Relaxed structures: AlBSb2

In AlBSb2, one Sb atom in 18 (next to 1 Al and 3 B) was replaced by Sn or Te. All runs used one cell of 36 atoms, in which the atoms and the lattice relaxed.

Sn substituting for Sb (next to 1 Al and 3 B) in AlBSb2 (P3m1), 1 in 18, relaxed in PBEsol (VASP):
{"group": "R3m", "cell": {"a": 11.862, "c": 20.533}, "sites": [["Al", "3a", 0, 0, 0.1737], ["Al", "3a", 0, 0, 0.5038], ["Al", "3a", 0, 0, 0.8365], ["Al", "18c", 0.0007, 0.3355, 0.8376], ["B", "9b", 0.11, 0.555, 0.3348], ["B", "9b", 0.1101, 0.5551, 0.6675], ["B", "9b", 0.1109, 0.2218, 0.3353], ["Sb", "3a", 0, 0, 0.6344], ["Sb", "3a", 0, 0, 0.9668], ["Sb", "9b", 0.1097, 0.2193, 0.1121], ["Sb", "9b", 0.1099, 0.5549, 0.1135], ["Sb", "9b", 0.1101, 0.555, 0.4466], ["Sb", "18c", 0.0003, 0.3351, 0.9679], ["Sn", "3a", 0, 0, 0.3029]]}

Te substituting for Sb (next to 1 Al and 3 B) in AlBSb2 (P3m1), 1 in 18, relaxed in PBEsol (VASP):
{"group": "R3m", "cell": {"a": 12.015, "c": 20.326}, "sites": [["Al", "3a", 0, 0, 0.1692], ["Al", "3a", 0, 0, 0.5008], ["Al", "3a", 0, 0, 0.837], ["Al", "18c", 0.0013, 0.3342, 0.5029], ["B", "9b", 0.0984, 0.5492, 0.0013], ["B", "9b", 0.1108, 0.2217, 0.6682], ["B", "9b", 0.111, 0.222, 0.0027], ["Sb", "3a", 0, 0, 0.6332], ["Sb", "3a", 0, 0, 0.9686], ["Sb", "9b", 0.1098, 0.5549, 0.1134], ["Sb", "9b", 0.1101, 0.5551, 0.7824], ["Sb", "9b", 0.1107, 0.2214, 0.781], ["Sb", "18c", 0.0005, 0.3358, 0.3008], ["Te", "3a", 0, 0, 0.3019]]}
